Crystal record: Ag3In3TeSe5 (Cm)

Ag3In3TeSe5 was derived from AgInSe2 (R-3m) by replacing 16.7% of the Se by Te in an ordered pattern.

How was it computed?
PBEsol: plane-wave DFT (our DFT code), gave the structure
HSE06: hybrid DFT (VASP), at the PBEsol geometry
PET-OMAD-S: machine-learned potential, relaxed for itself

Computing times, on virtual CPUs of a shared AMD EPYC server
Method | k-points | One run
PBEsol (our DFT code) | 6×6×5 | 3.1 min on 1 CPU
r2SCAN (our DFT code) | 6×6×5 | 84 s on 2 CPUs
HSE06 (our DFT code) | 6×6×5 | 2.1 min on 12 CPUs
HSE06 (VASP) | 6×6×6 | not given
PET-OMAD-S | n/a | under 1 s on 1 CPU
One run is the wall time to compute the 12-atom cell from scratch, at fixed geometry with those k-points, plus any analysis of its bands, orbitals and charges, which differs between methods. HSE06 (VASP) takes its exact exchange from every second k-point along each axis.

HSE06 tends to make a metal's bands too wide and its moments too large, so a GGA is often nearer to measurement. The density of states is a broadened average over interpolated bands, and can be 20% or more from the value at the Fermi level itself.

Where are the atoms?
The crystal is monoclinic (Cm). Its primitive cell in extended XYZ format, in Å:
12
Lattice="5.9822 -3.4538 -0.0173 0.0001 -6.9075 -0.0087 2.0084 -1.1595 -6.5242" pbc="T T T"
Te 6.021 -8.081 -1.499
Se 2.018 -8.066 -1.693
Se 4.006 -4.622 -1.693
Se 4.009 -6.92 -4.891
Se 5.949 -10.334 -4.921
Se 1.953 -3.439 -4.904
Ag 2.021 -1.271 -6.502
Ag 4.105 -4.569 -6.511
Ag 5.899 -8.011 -6.537
In 3.935 -2.341 -3.311
In 5.989 -5.691 -3.32
In 2.059 -5.794 -3.297

What does the calculation predict?
Property | Method and value
Formation energy (eV/atom) | PBEsol gives −0.295, PET-OMAD-S gives −0.295
Volume per atom (Å³) | PBEsol gives 22.45, PET-OMAD-S gives 22.43
Bulk modulus (GPa) | PBEsol gives 68, PET-OMAD-S gives 62
Density of states within 0.4 eV of E_F (states/eV per atom) | PBEsol gives 0.36, HSE06 gives 0.24

It has no band gap in PBEsol. It has none in HSE06 either. r2SCAN in our DFT code disagrees on the formation energy, giving −0.427 eV/atom.

What is known of its stability?
At 0 K, PBEsol finds no imaginary vibration at the zone centre, though r2SCAN in our DFT code finds it unstable against strain. Its PBEsol energy of mixing from AgInSe2 and AgInTe2 in the R-3m structure is +6 meV/atom.